Relaxed structures: MgTlSb

In MgTlSb, every Sb atom was replaced by P or As. Each began in the structure of MgTlSb, and the atoms and the lattice relaxed within its symmetry.

MgTlSb (P4/nmm), relaxed in PBEsol (VASP):
{"group": "P4/nmm", "origin": 2, "cell": {"a": 4.835, "c": 7.235}, "sites": [["Mg", "2a", 0.25, 0.75, 0], ["Sb", "2c", 0.25, 0.25, 0.2276], ["Tl", "2c", 0.25, 0.25, 0.6655]]}

MgTlSb (P4/nmm), relaxed in LDA (GPAW):
{"group": "P4/nmm", "origin": 2, "cell": {"a": 4.77, "c": 7.051}, "sites": [["Mg", "2a", 0.25, 0.75, 0], ["Sb", "2c", 0.25, 0.25, 0.2312], ["Tl", "2c", 0.25, 0.25, 0.6682]]}

MgTlP (P4/nmm), unstable to distortion according to a learned potential, relaxed in PBEsol (VASP):
{"group": "P4/nmm", "origin": 2, "cell": {"a": 4.483, "c": 6.822}, "sites": [["Mg", "2a", 0.25, 0.75, 0], ["P", "2c", 0.25, 0.25, 0.2021], ["Tl", "2c", 0.25, 0.25, 0.6376]]}

MgTlP (P4/nmm), unstable to distortion according to a learned potential, relaxed in LDA (GPAW) (doubtful: it relaxed to a cell whose proportions differ from the given one's by over 8%):
{"group": "P4/nmm", "origin": 2, "cell": {"a": 4.436, "c": 6.662}, "sites": [["Mg", "2a", 0.25, 0.75, 0], ["P", "2c", 0.25, 0.25, 0.2056], ["Tl", "2c", 0.25, 0.25, 0.6381]]}

MgTlAs (P4/nmm), relaxed in PBEsol (VASP):
{"group": "P4/nmm", "origin": 2, "cell": {"a": 4.585, "c": 6.979}, "sites": [["As", "2c", 0.25, 0.25, 0.2102], ["Mg", "2a", 0.25, 0.75, 0], ["Tl", "2c", 0.25, 0.25, 0.645]]}

MgTlAs (P4/nmm), relaxed in LDA (GPAW):
{"group": "P4/nmm", "origin": 2, "cell": {"a": 4.533, "c": 6.814}, "sites": [["As", "2c", 0.25, 0.25, 0.2133], ["Mg", "2a", 0.25, 0.75, 0], ["Tl", "2c", 0.25, 0.25, 0.6461]]}

MgTlAs (P4/nmm), held on the lattice of MgTlSb, relaxed in r2SCAN (VASP) (doubtful):
{"group": "P4/nmm", "origin": 2, "cell": {"a": 4.86, "c": 7.554}, "sites": [["As", "2c", 0.25, 0.25, 0.1825], ["Mg", "2a", 0.25, 0.75, 0], ["Tl", "2c", 0.25, 0.25, 0.6367]]}

MgTlAs (P4/nmm), held on the lattice of MgTlSb, relaxed in PBEsol (VASP):
{"group": "P4/nmm", "origin": 2, "cell": {"a": 4.835, "c": 7.235}, "sites": [["As", "2c", 0.25, 0.25, 0.197], ["Mg", "2a", 0.25, 0.75, 0], ["Tl", "2c", 0.25, 0.25, 0.6412]]}

MgTlAs (P4/nmm), held on the lattice of MgTlSb, relaxed in LDA (GPAW):
{"group": "P4/nmm", "origin": 2, "cell": {"a": 4.77, "c": 7.05}, "sites": [["As", "2c", 0.25, 0.25, 0.2013], ["Mg", "2a", 0.25, 0.75, 0], ["Tl", "2c", 0.25, 0.25, 0.64]]}
